Computed properties of ScAg8 (I4/mmm)

The starting structure is a calculated one from the Alexandria database (agm003266628).

Our DFT code relaxed the cell in r2SCAN, with our DFT code's soft PAW datasets, plane waves to 500 eV, Gaussian smearing of 0.1 eV. That geometry also served for the hybrid HSE06 (our DFT code). A copy was also relaxed with PBEsol (our DFT code) and the machine-learned potential PET-OMat-S.

Computing times, on virtual CPUs of a shared AMD EPYC server
Method | k-points | One run
r2SCAN (our DFT code) | 9×9×9 | 86 s on 1 CPU
r2SCAN (VASP) | 9×9×9 | not given
PBEsol (our DFT code) | 9×9×9 | 63 s on 1 CPU
TASK (VASP) | 9×9×9 | not given
r2SCAN+SOC (our DFT code) | 9×9×9 | 1.8 min on 4 CPUs
HSE06 (our DFT code) | 9×9×9 | 62 s on 16 CPUs
HSEsol (our DFT code) | 9×9×9 | 60 s on 16 CPUs
PET-OMat-S | n/a | under 1 s on 1 CPU
One run is the wall time to compute the 9-atom cell from scratch, at fixed geometry with those k-points, plus any analysis of its bands, orbitals and charges, which differs between methods.

HSE06 tends to make a metal's bands too wide and its moments too large, so a GGA is often nearer to measurement. The density of states is a broadened average over interpolated bands, and can be 20% or more from the value at the Fermi level itself.

The crystal is tetragonal, I4/mmm (No. 139), with a = 8.754 Å, c = 4.159 Å. Its sites are Sc 2a (0, 0, 0); Ag 8h (0.332, 0.332, 0), 8i (0, 0.334, 0).

At 0 K, PBEsol finds no imaginary vibration at the zone centre.

Property | r2SCAN | HSE06 | PBEsol | PET-OMat-S
Formation energy (eV/atom) | −0.052 | n/a | −0.075 | −0.076
Volume per atom (Å³) | 17.71 | n/a | 17.09 | 18.20
Bulk modulus (GPa) | n/a | n/a | 113 | 87
Density of states at E_F (states/eV per atom) | 0.43 | 0.35 | 0.44 | n/a
Highest phonon at Γ (cm⁻¹) | n/a | n/a | 207 | 198

It has no band gap in r2SCAN. It has none in HSE06 or HSEsol either.